Crystal record: Hf3Se2Te4 (P3m1)

This crystal was built from Ti3Se2Te4 (P3m1; itself made from Ti3S4Se2 by substitution) by replacing Ti by Hf.

The geometry is from PBE+D3(BJ) (VASP, 450 eV cutoff) under symmetry constraints. Single-point runs followed with r2SCAN+rVV10 (VASP).

Computing times, on virtual CPUs of a shared server
Method | k-points | One run
PBE+D3(BJ) (VASP) | 10×10×2 | 3 min on 1 CPU
r2SCAN+rVV10 (VASP) | 10×10×2 | 22 min on 1 CPU
One run is the wall time to compute the 9-atom cell from scratch, at fixed geometry with those k-points, plus any analysis of its bands, orbitals and charges, which differs between methods.

The density of states is a broadened average over interpolated bands, and can be 20% or more from the value at the Fermi level itself.

The crystal is trigonal (P3m1). Its primitive cell in fractional coordinates:
a, b, c = 3.816, 3.816, 19.386 Å; α, β, γ = 90°, 90°, 120°
Hf 0.6667 0.3333 0.0105
Hf 0.6667 0.3333 0.6637
Hf 0.6667 0.3333 0.3383
Se 0.3333 0.6667 0.4156
Se 0.3333 0.6667 0.0878
Te 0 0 0.9146
Te 0 0 0.5693
Te 0 0 0.2425
Te 0.3333 0.6667 0.7578

Property | PBE+D3(BJ) | r2SCAN+rVV10
Formation energy (eV/atom) | −0.983 | n/a
Volume per atom (Å³) | 27.17 | n/a
Density of states at E_F (states/eV per atom) | 0.25 | 0.17

It has no band gap in PBE+D3(BJ), and the states at the Fermi level are mainly Hf d and Te p.